Relaxed structures: Ag3AsS3

In Ag3AsS3, every Ag atom was replaced by Na or Au. Each began in the structure of Ag3AsS3, and the atoms and the lattice relaxed within its symmetry.

Ag3AsS3 (R3c), relaxed in LDA (SIESTA):
{"group": "R3c", "cell": {"a": 10.589, "c": 8.337}, "sites": [["Ag", "18b", 0.0835, 0.379, 0.3262], ["As", "6a", 0, 0, 0.3408], ["S", "18b", 0.0871, 0.2154, 0.9874]]}

Na3AsS3 (R3c), relaxed in LDA (SIESTA):
{"group": "R3c", "cell": {"a": 11.267, "c": 7.775}, "sites": [["As", "6a", 0, 0, 0.363], ["Na", "18b", 0.1202, 0.3932, 0.3126], ["S", "18b", 0.0444, 0.2025, 0.9937]]}

Au3AsS3 (R3c), relaxed in LDA (SIESTA):
{"group": "R3c", "cell": {"a": 10.294, "c": 8.864}, "sites": [["As", "6a", 0, 0, 0.3373], ["Au", "18b", 0.1195, 0.3945, 0.3244], ["S", "18b", 0.1006, 0.2202, 0.9904]]}

Au3AsS3 (R3c), held on the lattice of Ag3AsS3, relaxed in PBEsol (VASP):
{"group": "R3c", "cell": {"a": 10.632, "c": 8.777}, "sites": [["As", "6a", 0, 0, 0.345], ["Au", "18b", 0.1205, 0.3857, 0.3208], ["S", "18b", 0.1024, 0.2133, 0.4915]]}

Au3AsS3 (R3c), held on the lattice of Ag3AsS3, relaxed in LDA (SIESTA):
{"group": "R3c", "cell": {"a": 10.59, "c": 8.335}, "sites": [["As", "6a", 0, 0, 0.3344], ["Au", "18b", 0.1219, 0.3892, 0.3216], ["S", "18b", 0.0993, 0.215, 0.9942]]}
